Relaxed structures: Ge3Sn4

In Ge3Sn4, every Ge atom was replaced by Ni, Cu or Ag. Each began in the structure of Ge3Sn4, and the atoms and the lattice relaxed within its symmetry.

Ge3Sn4 (P-3m1), relaxed in PBEsol (VASP):
{"group": "P-3m1", "cell": {"a": 4.084, "c": 11.742}, "sites": [["Ge", "1a", 0, 0, 0], ["Ge", "2c", 0, 0, 0.2819], ["Sn", "2d", "1/3", "2/3", 0.1408], ["Sn", "2d", "1/3", "2/3", 0.5853]]}

Ni3Sn4 (P-3m1), relaxed in r2SCAN (VASP):
{"group": "P-3m1", "cell": {"a": 3.783, "c": 10.682}, "sites": [["Ni", "1a", 0, 0, 0], ["Ni", "2c", 0, 0, 0.2485], ["Sn", "2d", "1/3", "2/3", 0.3858], ["Sn", "2d", "1/3", "2/3", 0.8726]]}

Ni3Sn4 (P-3m1), relaxed in PBEsol (VASP):
{"group": "P-3m1", "cell": {"a": 3.753, "c": 10.638}, "sites": [["Ni", "1a", 0, 0, 0], ["Ni", "2c", 0, 0, 0.2491], ["Sn", "2d", "1/3", "2/3", 0.1275], ["Sn", "2d", "1/3", "2/3", 0.613]]}

Cu3Sn4 (P-3m1), relaxed in r2SCAN (VASP):
{"group": "P-3m1", "cell": {"a": 4.037, "c": 10.072}, "sites": [["Cu", "1a", 0, 0, 0], ["Cu", "2c", 0, 0, 0.254], ["Sn", "2d", "1/3", "2/3", 0.3885], ["Sn", "2d", "1/3", "2/3", 0.8672]]}

Cu3Sn4 (P-3m1), relaxed in PBEsol (VASP):
{"group": "P-3m1", "cell": {"a": 4.009, "c": 9.999}, "sites": [["Cu", "1a", 0, 0, 0], ["Cu", "2c", 0, 0, 0.2549], ["Sn", "2d", "1/3", "2/3", 0.3897], ["Sn", "2d", "1/3", "2/3", 0.8676]]}

Ag3Sn4 (P-3m1), unstable to distortion according to a learned potential, relaxed in PBEsol (VASP):
{"group": "P-3m1", "cell": {"a": 4.228, "c": 10.507}, "sites": [["Ag", "1a", 0, 0, 0], ["Ag", "2c", 0, 0, 0.2709], ["Sn", "2d", "1/3", "2/3", 0.1366], ["Sn", "2d", "1/3", "2/3", 0.5926]]}

Ni3Sn4 (P-3m1), held on the lattice of Ge3Sn4, relaxed in r2SCAN (VASP):
{"group": "P-3m1", "cell": {"a": 4.118, "c": 11.786}, "sites": [["Ni", "1a", 0, 0, 0], ["Ni", "2c", 0, 0, 0.2081], ["Sn", "2d", "1/3", "2/3", 0.1027], ["Sn", "2d", "1/3", "2/3", 0.7134]]}

Ni3Sn4 (P-3m1), held on the lattice of Ge3Sn4, relaxed in PBEsol (VASP):
{"group": "P-3m1", "cell": {"a": 4.085, "c": 11.739}, "sites": [["Ni", "1a", 0, 0, 0], ["Ni", "2c", 0, 0, 0.2082], ["Sn", "2d", "1/3", "2/3", 0.2874], ["Sn", "2d", "1/3", "2/3", 0.8981]]}
